Relaxed structures: TiMo3N4

In TiMo3N4, one N atom in 16 (next to 6 Mo) was replaced by O or S. All runs used one cell of 32 atoms, in which the atoms and the lattice relaxed.

TiMo3N4 (P63/mmc), relaxed in r2SCAN:
{"group": "P6_3/mmc", "cell": {"a": 5.705, "c": 5.606}, "sites": [["Mo", "6g", 0, 0.5, 0], ["N", "2c", "1/3", "2/3", 0.25], ["N", "6h", 0.1643, 0.3285, 0.75], ["Ti", "2a", 0, 0, 0]]}

TiMo3N4 (P63/mmc), relaxed in r2SCAN+D3(BJ)-ATM:
{"group": "P6_3/mmc", "cell": {"a": 5.693, "c": 5.598}, "sites": [["Mo", "6g", 0, 0.5, 0], ["N", "2c", "1/3", "2/3", 0.25], ["N", "6h", 0.1642, 0.3285, 0.75], ["Ti", "2a", 0, 0, 0]]}

O substituting for N (next to 6 Mo) in TiMo3N4 (P63/mmc), 1 in 16, relaxed in r2SCAN:
{"group": "P-6m2", "cell": {"a": 5.725, "c": 11.209}, "sites": [["Mo", "6n", 0.0212, 0.5106, 0.1274], ["Mo", "6n", 0.5043, 0.0086, 0.3752], ["N", "1f", "2/3", "1/3", 0.5], ["N", "2h", "1/3", "2/3", 0.2536], ["N", "3j", 0.1633, 0.3267, 0], ["N", "3k", 0.1653, 0.3305, 0.5], ["N", "6n", 0.3299, 0.1649, 0.2476], ["O", "1e", "2/3", "1/3", 0], ["Ti", "2g", 0, 0, 0.1252], ["Ti", "2g", 0, 0, 0.375]]}

O substituting for N (next to 6 Mo) in TiMo3N4 (P63/mmc), 1 in 16, relaxed in PBEsol:
{"group": "P-6m2", "cell": {"a": 5.665, "c": 11.19}, "sites": [["Mo", "6n", 0.0128, 0.5064, 0.1273], ["Mo", "6n", 0.5016, 0.0031, 0.3755], ["N", "1f", "2/3", "1/3", 0.5], ["N", "2h", "1/3", "2/3", 0.2505], ["N", "3j", 0.1643, 0.3286, 0], ["N", "3k", 0.1652, 0.3305, 0.5], ["N", "6n", 0.33, 0.165, 0.2493], ["O", "1e", "2/3", "1/3", 0], ["Ti", "2g", 0, 0, 0.125], ["Ti", "2g", 0, 0, 0.3748]]}

O substituting for N (next to 6 Mo) in TiMo3N4 (P63/mmc), 1 in 16, relaxed in r2SCAN+D3(BJ)-ATM:
{"group": "P-6m2", "cell": {"a": 5.71, "c": 11.195}, "sites": [["Mo", "6n", 0.0202, 0.5101, 0.1274], ["Mo", "6n", 0.504, 0.008, 0.3752], ["N", "1f", "2/3", "1/3", 0.5], ["N", "2h", "1/3", "2/3", 0.2533], ["N", "3j", 0.1633, 0.3266, 0], ["N", "3k", 0.1652, 0.3304, 0.5], ["N", "6n", 0.3298, 0.1649, 0.2478], ["O", "1e", "2/3", "1/3", 0], ["Ti", "2g", 0, 0, 0.1251], ["Ti", "2g", 0, 0, 0.375]]}

S substituting for N (next to 6 Mo) in TiMo3N4 (P63/mmc), 1 in 16, relaxed in r2SCAN:
{"group": "P-6m2", "cell": {"a": 5.798, "c": 11.266}, "sites": [["Mo", "6n", 0.0335, 0.5167, 0.1322], ["Mo", "6n", 0.5081, 0.0162, 0.3763], ["N", "1f", "2/3", "1/3", 0.5], ["N", "2h", "1/3", "2/3", 0.2651], ["N", "3j", 0.1662, 0.3323, 0], ["N", "3k", 0.1655, 0.3309, 0.5], ["N", "6n", 0.3269, 0.1634, 0.2498], ["S", "1e", "2/3", "1/3", 0], ["Ti", "2g", 0, 0, 0.1259], ["Ti", "2g", 0, 0, 0.3758]]}

S substituting for N (next to 6 Mo) in TiMo3N4 (P63/mmc), 1 in 16, relaxed in PBEsol:
{"group": "P-6m2", "cell": {"a": 5.731, "c": 11.26}, "sites": [["Mo", "6n", 0.0259, 0.5129, 0.1319], ["Mo", "6n", 0.504, 0.0081, 0.3766], ["N", "1f", "2/3", "1/3", 0.5], ["N", "2h", "1/3", "2/3", 0.2617], ["N", "3j", 0.1662, 0.3324, 0], ["N", "3k", 0.1656, 0.3312, 0.5], ["N", "6n", 0.3282, 0.1641, 0.2511], ["S", "1e", "2/3", "1/3", 0], ["Ti", "2g", 0, 0, 0.1254], ["Ti", "2g", 0, 0, 0.3753]]}

S substituting for N (next to 6 Mo) in TiMo3N4 (P63/mmc), 1 in 16, relaxed in r2SCAN+D3(BJ)-ATM:
{"group": "P-6m2", "cell": {"a": 5.783, "c": 11.253}, "sites": [["Mo", "6n", 0.0327, 0.5164, 0.1322], ["Mo", "6n", 0.5078, 0.0155, 0.3763], ["N", "1f", "2/3", "1/3", 0.5], ["N", "2h", "1/3", "2/3", 0.2649], ["N", "3j", 0.166, 0.332, 0], ["N", "3k", 0.1655, 0.3309, 0.5], ["N", "6n", 0.3269, 0.1634, 0.2499], ["S", "1e", "2/3", "1/3", 0], ["Ti", "2g", 0, 0, 0.1258], ["Ti", "2g", 0, 0, 0.3757]]}
